Relaxed structures: Ti2MoSi6

One point defect at a time was put into Ti2MoSi6: Mo vacancy; O interstitial. The perfect cell has 36 atoms. Its lattice was held, and the atoms relaxed.

Ti2MoSi6 (C222), relaxed in r2SCAN+rVV10:
{"group": "C222", "cell": {"a": 4.675, "b": 8.106, "c": 6.478}, "sites": [["Mo", "2b", 0, 0.5, 0], ["Si", "4g", 0, 0.1657, 0], ["Si", "8l", 0.2364, 0.0798, 0.6673], ["Ti", "4k", 0.25, 0.25, 0.3338]]}

A neutral Mo vacancy in Ti2MoSi6 (C222), 36-atom cell, relaxed in r2SCAN:
{"group": "F222", "cell": {"a": 9.368, "b": 12.971, "c": 16.242}, "sites": [["Mo", "4a", 0, 0, 0], ["Mo", "8i", 0.25, 0.0011, 0.25], ["Si", "8g", 0, 0, 0.1671], ["Si", "8g", 0, 0, 0.3337], ["Si", "16k", 0.1173, 0.1663, 0.2913], ["Si", "16k", 0.1177, 0.165, 0.7903], ["Si", "16k", 0.1203, 0.1636, 0.4623], ["Si", "16k", 0.1324, 0.1666, 0.9614], ["Si", "16k", 0.249, 0.0012, 0.5831], ["Ti", "16k", 0.1278, 0.1686, 0.626], ["Ti", "16k", 0.1298, 0.1661, 0.1247]]}

A neutral Mo vacancy in Ti2MoSi6 (C222), 36-atom cell, relaxed in PBEsol:
{"group": "F222", "cell": {"a": 9.332, "b": 12.945, "c": 16.173}, "sites": [["Mo", "4a", 0, 0, 0], ["Mo", "8i", 0.25, 0.001, 0.25], ["Si", "8g", 0, 0, 0.1669], ["Si", "8g", 0, 0, 0.3348], ["Si", "16k", 0.1183, 0.1664, 0.2916], ["Si", "16k", 0.1184, 0.1652, 0.7906], ["Si", "16k", 0.12, 0.163, 0.4618], ["Si", "16k", 0.1314, 0.1671, 0.9611], ["Si", "16k", 0.2492, 0.0014, 0.5833], ["Ti", "16k", 0.1277, 0.1686, 0.626], ["Ti", "16k", 0.1298, 0.166, 0.1247]]}

A neutral Mo vacancy in Ti2MoSi6 (C222), 36-atom cell, relaxed in r2SCAN+rVV10:
{"group": "F222", "cell": {"a": 9.35, "b": 12.956, "c": 16.213}, "sites": [["Mo", "4a", 0, 0, 0], ["Mo", "8i", 0.25, 0.0011, 0.25], ["Si", "8g", 0, 0, 0.1671], ["Si", "8g", 0, 0, 0.334], ["Si", "16k", 0.1175, 0.1663, 0.2913], ["Si", "16k", 0.1177, 0.1651, 0.7903], ["Si", "16k", 0.1201, 0.1633, 0.4622], ["Si", "16k", 0.1323, 0.1668, 0.9614], ["Si", "16k", 0.2489, 0.0013, 0.583], ["Ti", "16k", 0.1278, 0.1687, 0.626], ["Ti", "16k", 0.1298, 0.1661, 0.1247]]}

A neutral O interstitial in Ti2MoSi6 (C222), 36-atom cell, relaxed in r2SCAN:
37
Lattice="-4.6838 0 -6.4853 4.6838 0 -6.4853 -4.6838 -8.1211 0" pbc="T T T"
Ti -3.491 -6.132 -10.861
Si -3.426 -3.368 -10.901
Si -5.761 -7.504 -10.816
Ti -1.101 -2.069 -10.802
Si 1.139 -0.656 -10.819
Si -1.212 -4.758 -10.739
Si -3.178 -4.717 -8.903
Ti -5.793 -6.071 -8.669
Ti -3.508 -2.085 -8.669
Si -1.077 -0.653 -8.657
Si -3.54 -7.453 -8.644
Ti -1.132 -6.136 -8.624
Si -1.176 -3.379 -8.61
Ti 1.198 -2.02 -8.624
O -4.651 -4.078 -8.254
Si -4.651 -6.808 -6.472
Si 0.031 -6.824 -6.492
Si -6.976 -5.412 -6.468
Si -2.352 -5.409 -6.502
Mo 0.033 -4.078 -6.507
Si -2.325 -2.744 -6.468
Si 2.418 -2.747 -6.502
Si -4.651 -1.348 -6.472
Si 0.035 -1.333 -6.492
Mo -2.309 -0.018 -6.507
Mo 2.375 -0.018 -6.499
Mo -4.651 -4.078 -6.209
Si -1.191 -4.788 -4.416
Ti -1.126 -2.025 -4.375
Si -5.757 -7.5 -4.334
Ti -3.517 -6.088 -4.317
Si -3.405 -3.399 -4.253
Si 1.144 -0.653 -4.331
Si -1.439 -3.439 -2.418
Si -3.54 -7.503 -2.172
Si -1.077 -0.703 -2.159
Si -3.441 -4.777 -2.125

A neutral O interstitial in Ti2MoSi6 (C222), 36-atom cell, relaxed in PBEsol:
37
Lattice="-4.6661 0 -6.4727 4.6661 0 -6.4727 -4.6661 -8.0865 0" pbc="T T T"
Si -3.423 -3.356 -10.875
Si -5.748 -7.464 -10.791
Ti -3.478 -6.106 -10.84
Ti -1.1 -2.058 -10.783
Si 1.142 -0.657 -10.798
Si -1.196 -4.744 -10.719
Si -3.155 -4.721 -8.877
Si -3.517 -7.419 -8.63
Ti -1.117 -6.113 -8.608
Ti -5.759 -6.029 -8.647
Si -1.161 -3.358 -8.598
Ti -3.507 -2.093 -8.647
Ti 1.184 -2.009 -8.608
Si -1.084 -0.653 -8.642
O -4.633 -4.061 -8.239
Si -4.63 -6.775 -6.459
Si 0.031 -6.79 -6.478
Si -6.951 -5.391 -6.457
Si -2.341 -5.392 -6.491
Mo 0.033 -4.061 -6.495
Si -2.315 -2.73 -6.457
Si 2.407 -2.73 -6.491
Si -4.636 -1.346 -6.459
Si 0.035 -1.332 -6.478
Mo -2.3 -0.018 -6.495
Mo 2.366 -0.018 -6.486
Mo -4.633 -4.061 -6.214
Si -1.177 -4.765 -4.402
Ti -1.122 -2.016 -4.368
Si -5.742 -7.464 -4.325
Ti -3.5 -6.063 -4.31
Si 1.148 -0.658 -4.318
Si -3.404 -3.378 -4.247
Si -1.445 -3.401 -2.404
Si -3.516 -7.468 -2.169
Si -1.083 -0.703 -2.157
Si -3.439 -4.764 -2.125

A neutral O interstitial in Ti2MoSi6 (C222), 36-atom cell, relaxed in r2SCAN+rVV10:
37
Lattice="-4.6751 0 -6.4778 4.6751 0 -6.4778 -4.6751 -8.1063 0" pbc="T T T"
Si -3.42 -3.363 -10.888
Si -5.752 -7.488 -10.803
Ti -3.484 -6.12 -10.848
Ti -1.099 -2.065 -10.79
Si 1.138 -0.656 -10.806
Si -1.21 -4.749 -10.726
Si -3.171 -4.712 -8.891
Ti -5.781 -6.058 -8.659
Ti -3.503 -2.084 -8.659
Si -3.532 -7.439 -8.635
Ti -1.128 -6.126 -8.614
Si -1.173 -3.372 -8.602
Ti 1.194 -2.016 -8.614
Si -1.077 -0.653 -8.647
O -4.642 -4.071 -8.245
Si -4.642 -6.796 -6.465
Si 0.031 -6.811 -6.485
Si -6.963 -5.402 -6.461
Si -2.347 -5.4 -6.496
Mo 0.033 -4.071 -6.5
Si -2.321 -2.74 -6.461
Si 2.413 -2.742 -6.496
Si -4.642 -1.346 -6.465
Si 0.035 -1.33 -6.485
Mo -2.304 -0.018 -6.499
Mo 2.371 -0.018 -6.491
Mo -4.642 -4.071 -6.204
Si -1.189 -4.778 -4.41
Ti -1.125 -2.021 -4.37
Si -5.747 -7.486 -4.328
Ti -3.509 -6.077 -4.313
Si 1.143 -0.653 -4.325
Si -3.399 -3.392 -4.248
Si -1.437 -3.429 -2.413
Si -3.532 -7.489 -2.17
Si -1.077 -0.702 -2.157
Si -3.436 -4.769 -2.124
